Relaxed structures: Si7Ge

One point defect at a time was put into Si7Ge: Si vacancy (next to 4 Si); Ge-on-Si antisite (next to 1 Ge and 3 Si); Ge vacancy. The perfect cell has 32 atoms. Its lattice was held, and the atoms relaxed.

A neutral Si vacancy (next to 4 Si) in Si7Ge (P-43m), 32-atom cell, relaxed in PBE (GPAW):
{"group": "I-42m", "cell": {"a": 11.016, "c": 11.016}, "sites": [["Ge", "8i", 0.2304, 0.2304, 0.002], ["Si", "2b", 0, 0, 0.5], ["Si", "4c", 0, 0.5, 0], ["Si", "8i", 0.0954, 0.0954, 0.1361], ["Si", "8i", 0.1324, 0.1324, 0.6187], ["Si", "16j", 0.0006, 0.2479, 0.7434], ["Si", "16j", 0.1207, 0.3715, 0.8734]]}

A neutral Ge-on-Si antisite (next to 1 Ge and 3 Si) in Si7Ge (P-43m), 32-atom cell, relaxed in PBE (GPAW):
{"group": "R3m", "cell": {"a": 15.579, "c": 9.54}, "sites": [["Ge", "3a", 0, 0, 0.2469], ["Ge", "3a", 0, 0, 0.5045], ["Ge", "9b", 0.1668, 0.3336, 0.8329], ["Si", "9b", 0.0825, 0.1651, 0.917], ["Si", "9b", 0.0849, 0.1697, 0.1652], ["Si", "9b", 0.1667, 0.3333, 0.5802], ["Si", "9b", 0.1669, 0.0834, 0.8338], ["Si", "9b", 0.1691, 0.0846, 0.5852], ["Si", "18c", 0.0004, 0.25, 0.5], ["Si", "18c", 0.0021, 0.2517, 0.251]]}
